Ba2ScTaO6 (P4/mmm)

This crystal was modelled from Ba2FeTaO6 (P4/mmm; itself made from BaTiO3 by substitution) by replacing Fe by Sc.

How was it computed?
LDA: plane-wave DFT (GPAW), gave the structure
SevenNet-l3i5: machine-learned potential, relaxed for itself
PBE: plane-wave DFT (VASP), at the LDA geometry

Computing times, on virtual CPUs of a shared server
Method | k-points | One run
LDA (GPAW) | 7×7×4 | 2.2 min on 4 CPUs
PBE (VASP) | 7×7×4 | not given
SevenNet-l3i5 | n/a | under 1 s on 1 CPU
One run is the wall time to compute the 10-atom cell from scratch, at fixed geometry with those k-points, plus any analysis of its bands, orbitals and charges, which differs between methods.

Where are the atoms?
The crystal is tetragonal (P4/mmm). Its primitive cell in JSON:
{"lattice_angstrom": [[0.0, 2.8626, -2.8626], [0.0, 2.8626, 2.8626], [8.1974, 0.0, 0.0]], "species": ["O", "O", "O", "O", "O", "O", "Sc", "Ba", "Ba", "Ta"], "fractional": [[0.0, 0.0, 0.2643], [0.5, 0.0, 0.0], [0.0, 0.5, 0.0], [0.0, 0.0, 0.7357], [0.5, 0.0, 0.5], [0.0, 0.5, 0.5], [0.0, 0.0, 0.0], [0.5, 0.5, 0.2293], [0.5, 0.5, 0.7707], [0.0, 0.0, 0.5]]}

What does the calculation predict?
Property | Method and value
Band gap (eV) | LDA gives 0.98, PBE gives 1.10
Formation energy (eV/atom) | LDA gives −3.520
Volume per atom (Å³) | LDA gives 13.43, SevenNet-l3i5 gives 14.47
Bulk modulus (GPa) | SevenNet-l3i5 gives 141

In LDA the gap is indirect; the valence edge is mainly O p; the conduction edge is mainly Ta d.

What has been measured?
A sample of this composition has been made, with a cell that fits Fm-3m (Barnes et al., 2006).

What is known of its stability?
At 0 K, SevenNet-l3i5 finds it unstable, with imaginary vibration at the zone centre (down to 122i cm⁻¹).